Computed properties of Rb2AcLaSe4 (P2/m)

This crystal was built from K2AcLaS4 (P2/m) by replacing S by Se, then replacing K by Rb.

Structure relaxed by r2SCAN in our DFT code. Relaxed separately: the hybrid HSE06 (our DFT code) and PBEsol (our DFT code).

Computing times, on virtual CPUs of a shared AMD EPYC server
Method | k-points | One run
r2SCAN (our DFT code) | 3×6×3 | 69 s on 1 CPU
PBEsol (our DFT code) | 3×6×3 | 59 s on 1 CPU
r2SCAN+SOC (our DFT code) | 3×6×3 | 83 s on 2 CPUs
DSH (VASP) | 2×3×2 | not given
HSE06 (our DFT code) | 3×5×3 | 59 s on 4 CPUs
One run is the wall time to compute the 8-atom cell from scratch, at fixed geometry with those k-points, plus any analysis of its bands, orbitals and charges, which differs between methods. One run of DSH (VASP) leaves out the run for its permittivity. Semilocal runs correct the energies, forces and stresses of HSE06 (our DFT code) for a coarse k-mesh, and a single run's time leaves them out.

Spin-orbit coupling is left out of the properties listed below, though the crystal holds Ac. The HSE06 k-mesh is coarse, which can put its gap about 0.05 eV off.

data_Rb2AcLaSe4
_symmetry_space_group_name_H-M 'P2/m'
_symmetry_Int_Tables_number 10
_cell_length_a 7.858
_cell_length_b 4.536
_cell_length_c 8.385
_cell_angle_alpha 90
_cell_angle_beta 108.19
_cell_angle_gamma 90
loop_
_atom_site_label
_atom_site_fract_x
_atom_site_fract_y
_atom_site_fract_z
Se1 0.2283 0 0.704
Se2 0.2574 0.5 0.2923
Rb1 0 0 0
Rb2 0.5 0.5 0
La1 0 0.5 0.5
Ac1 0.5 0 0.5

Rb has 6 Se at 3.49 to 3.54 Å; La has 6 Se at 3.05 to 3.06 Å; Ac has 6 Se at 3.12 to 3.13 Å.

Band gap (eV): r2SCAN gives 2.75, HSE06 gives 3.15, PBEsol gives 2.25
Formation energy (eV/atom): r2SCAN gives −2.097, HSE06 gives −2.012, PBEsol gives −1.778
Volume per atom (Å³): r2SCAN gives 35.49, HSE06 gives 35.47, PBEsol gives 34.15
Mean static permittivity: r2SCAN gives 11.4, PBEsol gives 12.3
Bulk modulus (GPa): HSE06 gives 32, PBEsol gives 33
Harmonic-mean hole mass (m_e): r2SCAN gives 0.67, HSE06 gives 0.61, PBEsol gives 0.58

In r2SCAN the gap is nearly direct; the valence edge is mainly Se p; the conduction edge is mainly La d and Ac d. The hybrid DSH in the program VASP disagrees on the band gap, giving 3.94 eV.

At 0 K, r2SCAN finds no imaginary vibration at the zone centre.